Relaxed structures: AuSn8Sb

In AuSn8Sb, every Sn atom was replaced by In or Bi. Each began in the structure of AuSn8Sb, and the atoms and the lattice relaxed within its symmetry.

AuBi8Sb (C222), held on the lattice of AuSn8Sb, relaxed in PBE (VASP):
{"group": "C222", "cell": {"a": 6.668, "b": 12.507, "c": 6.793}, "sites": [["Au", "2c", 0, 0.5, 0.5], ["Bi", "8l", 0.1492, 0.3616, 0.1738], ["Bi", "8l", 0.1759, 0.136, 0.6525], ["Sb", "2a", 0, 0, 0]]}
